Relaxed structures: WB2

The amount of Pd in WB2 was varied, by putting it in place of one W atom in cells of 48 and 12 atoms. In each cell the atoms and the lattice relaxed.

Pd substituting for W in WB2 (P63/mmc), 6.25% Pd, relaxed in r2SCAN:
{"group": "P3m1", "cell": {"a": 6.027, "c": 14.004}, "sites": [["B", "1a", 0, 0, 0.023], ["B", "1a", 0, 0, 0.2474], ["B", "1a", 0, 0, 0.4649], ["B", "1b", "1/3", "2/3", 0.2496], ["B", "1b", "1/3", "2/3", 0.7507], ["B", "1c", "2/3", "1/3", 0.5261], ["B", "1c", "2/3", "1/3", 0.7536], ["B", "1c", "2/3", "1/3", 0.9789], ["B", "3d", 0.1661, 0.3322, 0.752], ["B", "3d", 0.1672, 0.3343, 0.9777], ["B", "3d", 0.1713, 0.3426, 0.5206], ["B", "3d", 0.328, 0.164, 0.7488], ["B", "3d", 0.3329, 0.1664, 0.2497], ["B", "3d", 0.5001, 0.0001, 0.2507], ["B", "3d", 0.5001, 0.0002, 0.024], ["B", "3d", 0.5006, 0.0012, 0.4786], ["Pd", "1a", 0, 0, 0.6109], ["W", "1a", 0, 0, 0.8638], ["W", "1c", "2/3", "1/3", 0.1376], ["W", "1c", "2/3", "1/3", 0.3665], ["W", "3d", 0.0067, 0.5034, 0.867], ["W", "3d", 0.1643, 0.3286, 0.3638], ["W", "3d", 0.167, 0.334, 0.1365], ["W", "3d", 0.5004, 0.0008, 0.6397]]}

Pd substituting for W in WB2 (P63/mmc), 6.25% Pd, relaxed in PBEsol:
{"group": "P3m1", "cell": {"a": 6.006, "c": 13.973}, "sites": [["B", "1a", 0, 0, 0.0232], ["B", "1a", 0, 0, 0.2477], ["B", "1a", 0, 0, 0.4658], ["B", "1b", "1/3", "2/3", 0.2495], ["B", "1b", "1/3", "2/3", 0.7507], ["B", "1c", "2/3", "1/3", 0.5259], ["B", "1c", "2/3", "1/3", 0.753], ["B", "1c", "2/3", "1/3", 0.9785], ["B", "3d", 0.1662, 0.3323, 0.7519], ["B", "3d", 0.1671, 0.3341, 0.9775], ["B", "3d", 0.1709, 0.3418, 0.5211], ["B", "3d", 0.3282, 0.1641, 0.7489], ["B", "3d", 0.3329, 0.1664, 0.2498], ["B", "3d", 0.5, 0.0001, 0.2506], ["B", "3d", 0.5001, 0.0001, 0.0241], ["B", "3d", 0.5006, 0.0011, 0.4783], ["Pd", "1a", 0, 0, 0.6128], ["W", "1a", 0, 0, 0.8638], ["W", "1c", "2/3", "1/3", 0.1374], ["W", "1c", "2/3", "1/3", 0.3662], ["W", "3d", 0.0059, 0.503, 0.8667], ["W", "3d", 0.1645, 0.3291, 0.3639], ["W", "3d", 0.1669, 0.3338, 0.1365], ["W", "3d", 0.5002, 0.0004, 0.6392]]}

Pd substituting for W in WB2 (P63/mmc), 6.25% Pd, relaxed in r2SCAN+SOC:
{"group": "P3m1", "cell": {"a": 6.024, "c": 14.01}, "sites": [["B", "1a", 0, 0, 0.023], ["B", "1a", 0, 0, 0.2474], ["B", "1a", 0, 0, 0.4648], ["B", "1b", "1/3", "2/3", 0.2496], ["B", "1b", "1/3", "2/3", 0.7508], ["B", "1c", "2/3", "1/3", 0.5259], ["B", "1c", "2/3", "1/3", 0.7536], ["B", "1c", "2/3", "1/3", 0.979], ["B", "3d", 0.1661, 0.3322, 0.752], ["B", "3d", 0.1671, 0.3343, 0.9778], ["B", "3d", 0.1713, 0.3426, 0.5205], ["B", "3d", 0.328, 0.164, 0.7489], ["B", "3d", 0.3329, 0.1665, 0.2497], ["B", "3d", 0.5001, 0.0001, 0.2506], ["B", "3d", 0.5001, 0.0002, 0.024], ["B", "3d", 0.5006, 0.0012, 0.4786], ["Pd", "1a", 0, 0, 0.6108], ["W", "1a", 0, 0, 0.8639], ["W", "1c", "2/3", "1/3", 0.1375], ["W", "1c", "2/3", "1/3", 0.3665], ["W", "3d", 0.0065, 0.5033, 0.8671], ["W", "3d", 0.1644, 0.3288, 0.3638], ["W", "3d", 0.167, 0.334, 0.1364], ["W", "3d", 0.5004, 0.0007, 0.6395]]}

Pd substituting for W in WB2 (P63/mmc), 6.25% Pd, relaxed in HSE06:
{"group": "P3m1", "cell": {"a": 6.015, "c": 13.946}, "sites": [["B", "1a", 0, 0, 0.0232], ["B", "1a", 0, 0, 0.2471], ["B", "1a", 0, 0, 0.4646], ["B", "1b", "1/3", "2/3", 0.2497], ["B", "1b", "1/3", "2/3", 0.7501], ["B", "1c", "2/3", "1/3", 0.5267], ["B", "1c", "2/3", "1/3", 0.7537], ["B", "1c", "2/3", "1/3", 0.9789], ["B", "3d", 0.166, 0.3321, 0.7519], ["B", "3d", 0.1673, 0.3347, 0.9772], ["B", "3d", 0.171, 0.3421, 0.5211], ["B", "3d", 0.3271, 0.1636, 0.7481], ["B", "3d", 0.3327, 0.1664, 0.2497], ["B", "3d", 0.5001, 0.0001, 0.2508], ["B", "3d", 0.5001, 0.0001, 0.0243], ["B", "3d", 0.5006, 0.0012, 0.4784], ["Pd", "1a", 0, 0, 0.6109], ["W", "1a", 0, 0, 0.8633], ["W", "1c", "2/3", "1/3", 0.138], ["W", "1c", "2/3", "1/3", 0.3668], ["W", "3d", 0.008, 0.504, 0.867], ["W", "3d", 0.164, 0.3281, 0.3637], ["W", "3d", 0.1671, 0.3342, 0.1367], ["W", "3d", 0.5005, 0.001, 0.6401]]}

Pd substituting for W in WB2 (P63/mmc), 25% Pd, relaxed in r2SCAN:
12
Lattice="3.0004 0 0 -1.5002 2.5984 0 0 0 14.2603" pbc="T T T"
B 0 1.732 0.369
W 1.5 0.866 1.963
B 0 0 3.54
B 0 1.732 3.561
W 1.5 0.866 5.181
B 0 1.732 6.678
B 1.5 0.866 7.365
Pd 0 1.732 8.819
B 0 0 10.813
B 1.5 0.866 10.834
W 0 1.732 12.435
B 1.5 0.866 14.003

Pd substituting for W in WB2 (P63/mmc), 25% Pd, relaxed in PBEsol:
12
Lattice="2.9932 0 0 -1.4966 2.5922 0 0 0 14.1307" pbc="T T T"
B 0 1.728 0.354
W 1.497 0.864 1.941
B 0 0 3.515
B 0 1.728 3.535
W 1.497 0.864 5.15
B 0 1.728 6.646
B 1.497 0.864 7.331
Pd 0 1.728 8.79
B 0 0 10.678
B 1.497 0.864 10.699
W 0 1.728 12.29
B 1.497 0.864 13.856

Pd substituting for W in WB2 (P63/mmc), 25% Pd, relaxed in r2SCAN+SOC:
12
Lattice="2.9987 0 0 -1.4994 2.597 0 0 0 14.2704" pbc="T T T"
B 0 1.731 0.368
W 1.499 0.866 1.964
B 0 0 3.543
B 0 1.731 3.563
W 1.499 0.866 5.185
B 0 1.731 6.682
B 1.499 0.866 7.369
Pd 0 1.731 8.823
B 0 0 10.821
B 1.499 0.866 10.841
W 0 1.731 12.447
B 1.499 0.866 14.016

Pd substituting for W in WB2 (P63/mmc), 25% Pd, relaxed in HSE06:
12
Lattice="2.9969 0 0 -1.4984 2.5953 0 0 0 14.1412" pbc="T T T"
B 0 1.73 0.363
W 1.498 0.865 1.948
B 0 0 3.512
B 0 1.73 3.531
W 1.498 0.865 5.143
B 0 1.73 6.631
B 1.498 0.865 7.321
Pd 0 1.73 8.778
B 0 0 10.705
B 1.498 0.865 10.73
W 0 1.73 12.315
B 1.498 0.865 13.871
